Relaxed structures: MgO

The crystal structure of MgO was changed from wurtzite to zinc blende, Pm-3n or rocksalt. The composition was held, and the atoms and the lattice relaxed within each structure's symmetry.

MgO (P63mc), relaxed in rVV10 (our DFT code):
{"group": "P6_3mc", "cell": {"a": 3.307, "c": 5.118}, "sites": [["Mg", "2b", "1/3", "2/3", 0.9934], ["O", "2b", "1/3", "2/3", 0.602]]}

MgO (F-43m), relaxed in PBE (VASP):
{"group": "F-43m", "cell": {"a": 4.607}, "sites": [["Mg", "4a", 0, 0, 0], ["O", "4d", 0.25, 0.25, 0.75]]}

MgO (F-43m), relaxed in rVV10 (our DFT code):
{"group": "F-43m", "cell": {"a": 4.604}, "sites": [["Mg", "4a", 0, 0, 0], ["O", "4d", 0.25, 0.25, 0.75]]}

MgO (Pm-3n), relaxed in PBE (VASP):
{"group": "Pm-3n", "cell": {"a": 5.627}, "sites": [["Mg", "6c", 0, 0.5, 0.25], ["O", "6d", 0, 0.25, 0.5]]}

MgO (Pm-3n), relaxed in rVV10 (our DFT code):
{"group": "Pm-3n", "cell": {"a": 5.622}, "sites": [["Mg", "6c", 0, 0.5, 0.25], ["O", "6d", 0, 0.25, 0.5]]}
